Relaxed structures: CaPbTi2O6

In CaPbTi2O6, every Ca atom was replaced by Mg, Sr or Ba. Each began in the structure of CaPbTi2O6, and the atoms and the lattice relaxed within its symmetry.

CaPbTi2O6 (Pmm2), relaxed in HSE06 (VASP) (doubtful: two programs disagree under PBEsol):
{"group": "Pmm2", "cell": {"a": 3.718, "b": 7.551, "c": 4.676}, "sites": [["Ca", "1a", 0, 0, 0.1544], ["O", "1c", 0.5, 0, 0.4737], ["O", "1d", 0.5, 0.5, 0.4943], ["O", "2g", 0, 0.2481, 0.4793], ["O", "2h", 0.5, 0.215, 0.9668], ["Pb", "1b", 0, 0.5, 0.1698], ["Ti", "2h", 0.5, 0.2401, 0.598]]}

CaPbTi2O6 (Pmm2), relaxed in N12 (VASP):
{"group": "Pmm2", "cell": {"a": 3.7, "b": 7.515, "c": 4.638}, "sites": [["Ca", "1a", 0, 0, 0.1601], ["O", "1c", 0.5, 0, 0.4717], ["O", "1d", 0.5, 0.5, 0.4951], ["O", "2g", 0, 0.2472, 0.4777], ["O", "2h", 0.5, 0.2155, 0.9697], ["Pb", "1b", 0, 0.5, 0.1634], ["Ti", "2h", 0.5, 0.2407, 0.5977]]}

MgPbTi2O6 (Pmm2), relaxed in HSE06 (VASP) (doubtful: two programs disagree under PBEsol):
{"group": "Pmm2", "cell": {"a": 3.751, "b": 7.519, "c": 4.624}, "sites": [["Mg", "1a", 0, 0, 0.2824], ["O", "1c", 0.5, 0, 0.4515], ["O", "1d", 0.5, 0.5, 0.4824], ["O", "2g", 0, 0.2422, 0.4674], ["O", "2h", 0.5, 0.2405, 0.9587], ["Pb", "1b", 0, 0.5, 0.1342], ["Ti", "2h", 0.5, 0.2478, 0.5888]]}

MgPbTi2O6 (Pmm2), relaxed in r2SCAN (VASP) (doubtful: two programs disagree under PBEsol):
{"group": "Pmm2", "cell": {"a": 3.765, "b": 7.549, "c": 4.532}, "sites": [["Mg", "1a", 0, 0, 0.2729], ["O", "1c", 0.5, 0, 0.45], ["O", "1d", 0.5, 0.5, 0.4847], ["O", "2g", 0, 0.2413, 0.4676], ["O", "2h", 0.5, 0.2388, 0.9694], ["Pb", "1b", 0, 0.5, 0.1257], ["Ti", "2h", 0.5, 0.2468, 0.5866]]}

MgPbTi2O6 (Pmm2), relaxed in N12 (VASP):
{"group": "Pmm2", "cell": {"a": 3.735, "b": 7.485, "c": 4.628}, "sites": [["Mg", "1a", 0, 0, 0.291], ["O", "1c", 0.5, 0, 0.4499], ["O", "1d", 0.5, 0.5, 0.4815], ["O", "2g", 0, 0.2415, 0.4671], ["O", "2h", 0.5, 0.2439, 0.9582], ["Pb", "1b", 0, 0.5, 0.1306], ["Ti", "2h", 0.5, 0.2488, 0.5884]]}

SrPbTi2O6 (Pmm2), relaxed in HSE06 (VASP):
{"group": "Pmm2", "cell": {"a": 3.88, "b": 7.779, "c": 4.096}, "sites": [["O", "1c", 0.5, 0, 0.5158], ["O", "1d", 0.5, 0.5, 0.498], ["O", "2g", 0, 0.2476, 0.5062], ["O", "2h", 0.5, 0.2393, 0.0071], ["Pb", "1b", 0, 0.5, 0.124], ["Sr", "1a", 0, 0, 0.0701], ["Ti", "2h", 0.5, 0.2466, 0.573]]}

SrPbTi2O6 (Pmm2), relaxed in N12 (VASP):
{"group": "Pmm2", "cell": {"a": 3.863, "b": 7.744, "c": 4.075}, "sites": [["O", "1c", 0.5, 0, 0.5143], ["O", "1d", 0.5, 0.5, 0.4988], ["O", "2g", 0, 0.2469, 0.5061], ["O", "2h", 0.5, 0.239, 0.0102], ["Pb", "1b", 0, 0.5, 0.1158], ["Sr", "1a", 0, 0, 0.0719], ["Ti", "2h", 0.5, 0.2468, 0.5735]]}

BaPbTi2O6 (Pmm2), relaxed in HSE06 (VASP):
{"group": "Pmm2", "cell": {"a": 3.899, "b": 7.79, "c": 4.309}, "sites": [["Ba", "1a", 0, 0, 0.0635], ["O", "1c", 0.5, 0, 0.5251], ["O", "1d", 0.5, 0.5, 0.4899], ["O", "2g", 0, 0.2529, 0.5068], ["O", "2h", 0.5, 0.2495, 0.9904], ["Pb", "1b", 0, 0.5, 0.1412], ["Ti", "2h", 0.5, 0.251, 0.5832]]}

BaPbTi2O6 (Pmm2), relaxed in N12 (VASP):
{"group": "Pmm2", "cell": {"a": 3.894, "b": 7.776, "c": 4.223}, "sites": [["Ba", "1a", 0, 0, 0.0587], ["O", "1c", 0.5, 0, 0.5257], ["O", "1d", 0.5, 0.5, 0.4922], ["O", "2g", 0, 0.2524, 0.5093], ["O", "2h", 0.5, 0.2502, 0.9982], ["Pb", "1b", 0, 0.5, 0.1287], ["Ti", "2h", 0.5, 0.2515, 0.5801]]}

SrPbTi2O6 (Pmm2), held on the lattice of CaPbTi2O6, relaxed in HSE06 (VASP) (doubtful: two programs disagree under PBEsol):
{"group": "Pmm2", "cell": {"a": 3.717, "b": 7.551, "c": 4.676}, "sites": [["O", "1c", 0.5, 0, 0.4952], ["O", "1d", 0.5, 0.5, 0.4892], ["O", "2g", 0, 0.2513, 0.487], ["O", "2h", 0.5, 0.229, 0.9702], ["Pb", "1b", 0, 0.5, 0.1637], ["Sr", "1a", 0, 0, 0.1213], ["Ti", "2h", 0.5, 0.2447, 0.5983]]}

SrPbTi2O6 (Pmm2), held on the lattice of CaPbTi2O6, relaxed in r2SCAN (VASP) (doubtful: two programs disagree under PBEsol):
{"group": "Pmm2", "cell": {"a": 3.757, "b": 7.605, "c": 4.517}, "sites": [["O", "1c", 0.5, 0, 0.5012], ["O", "1d", 0.5, 0.5, 0.489], ["O", "2g", 0, 0.2506, 0.4906], ["O", "2h", 0.5, 0.2335, 0.9844], ["Pb", "1b", 0, 0.5, 0.146], ["Sr", "1a", 0, 0, 0.1082], ["Ti", "2h", 0.5, 0.2462, 0.5931]]}

SrPbTi2O6 (Pmm2), held on the lattice of CaPbTi2O6, relaxed in N12 (VASP):
{"group": "Pmm2", "cell": {"a": 3.701, "b": 7.515, "c": 4.637}, "sites": [["O", "1c", 0.5, 0, 0.4941], ["O", "1d", 0.5, 0.5, 0.4889], ["O", "2g", 0, 0.2509, 0.4862], ["O", "2h", 0.5, 0.2293, 0.9738], ["Pb", "1b", 0, 0.5, 0.1573], ["Sr", "1a", 0, 0, 0.1236], ["Ti", "2h", 0.5, 0.2452, 0.5982]]}
